Relaxed structures: TiSi

Films of TiSi were cut with (001) or (100) faces. Each has the bulk's composition, and bare surfaces. The in-plane lattice was held at the bulk's, and all atoms relaxed.

The (001) surface of TiSi (Pnma), 10.0 Å film, relaxed in PBE (GPAW):
16
Lattice="6.5379 0 0 0 3.6504 0 0 0 21.9713" pbc="T T F"
Si 3.053 2.738 6.379
Ti 1.117 0.913 6.719
Si 3.552 0.913 7.832
Ti 5.433 2.738 7.894
Si 0.282 0.913 9.052
Ti 2.104 2.738 9.06
Ti 4.381 0.913 10.313
Si 6.23 2.738 10.485
Si 2.961 2.738 11.486
Ti 1.112 0.913 11.658
Si 3.551 0.913 12.919
Ti 5.373 2.738 12.911
Si 0.283 0.913 14.14
Ti 2.164 2.738 14.078
Ti 4.386 0.913 15.252
Si 6.322 2.738 15.592
